Orthorhombic Na4Cr3Mn3O12 from first principles

The starting structure is that of Li4Cr3Mn3O12 (F222), with Li replaced by Na.

Method
VASP relaxed the atoms and the lattice in PBE+U, with PBE PAW potentials (O, Na_pv, Cr_pv, Mn_pv), a 520 eV cutoff, Gaussian smearing of 0.05 eV, U = 3.7 eV on Cr d, U = 3.9 eV on Mn d and 5×5×5 k-points along the computed cell's own vectors. r2SCAN was run once at that geometry, with no U, from the same starting spins. Its potential for Cr has the 3p shell in the core. The spins are collinear and spin–orbit coupling is left out, so no moment has an orbital part. An atom's moment is the part within a sphere round it, so the atoms' moments needn't add up to the cell's. In a test, such moments on V to Ni lay typically 0.2 to 0.4 μB from measured ordered moments. In a test, a search of spin orders like the one below ended with antiparallel spins for three in four known antiferromagnets, and with parallel ones for seven in eight ferromagnets.

Computing times, on virtual CPUs of a shared server
Method | k-points | Work | Runs | Total CPU time
PBE+U (VASP) | 5×5×5 | 1 cell of 22 atoms, relaxed | 5 | 3.2 h
r2SCAN (VASP) | 5×5×5 | 1 cell of 22 atoms, fixed geometry | 1 | 57 min
A total includes any relaxation, mostly from another method's geometry, and further runs for band edges, spin states, other properties or references, whose cells and meshes can differ.

In a metal, r2SCAN tends to overstate moments. The PBE+U formation energy is against the pure elements, each relaxed by the same method but with no U on Cr or Mn. It includes the fitted corrections of Wang et al. (2021) that the Materials Project uses: −0.687 eV for each O, −1.999 eV for each Cr and −1.668 eV for each Mn. In a test on known compounds, such values lay typically 0.05 eV per atom from measured enthalpies, and over 0.18 in one case of ten. It doesn't show whether the crystal is stable against other compounds.

Structure
The crystal is orthorhombic, F222 (No. 22), with a = 5.963 Å, b = 8.980 Å, c = 17.835 Å. These and the sites are of the conventional cell, and the computed one has 22 atoms.

Element | Site | Position | Spin moment in PBE+U (μB) | Spin moment in r2SCAN (μB)
O | 8f | 0, 0.2107, 0 | −0.06 | −0.01
O | 16k | 0.0035, 0.2856, 0.1676 | −0.07 | −0.01
O | 16k | 0.2556, 0.0295, 0.0827 | −0.13 | −0.05
O | 8i | 1/4, 0.0343, 3/4 | −0.12 | −0.05
Na | 8g | 0, 0, 0.1679 | 0.00 | 0.00
Na | 8h | 1/4, 1/4, 0.5820 | 0.00 | 0.00
Cr | 8h | 1/4, 1/4, 0.0850 | 2.91 | 2.82
Cr | 4d | 1/4, 1/4, 3/4 | 2.88 | 2.78
Mn | 4a | 0, 0, 0 | 3.72 | 3.51
Mn | 8g | 0, 0, 0.3350 | 3.70 | 3.47

Results
Net spin moment of the 22-atom cell: PBE+U gives 19.00 μB, r2SCAN gives 19.00 μB
Formation energy: PBE+U gives −1.903 eV/atom
Volume: PBE+U gives 10.85 Å³ per atom

In PBE+U the state given has parallel spins, and no gap or one of under 0.1 eV. Its spins started with sizes of 4 μB on Cr and 5 μB on Mn. The crystal was first relaxed from a start with parallel spins, and two other patterns of signs were then tried at that geometry. The first state is the one given. The nearest other had antiparallel spins that don't cancel, with a net moment of 1.47 μB for this cell, and lay 56 meV per atom of Cr or Mn above it. An order that wasn't tried may lie lower. The relaxation kept the symmetry of the atoms and their starting spins. Any distortions of under 0.02 Å were then averaged out.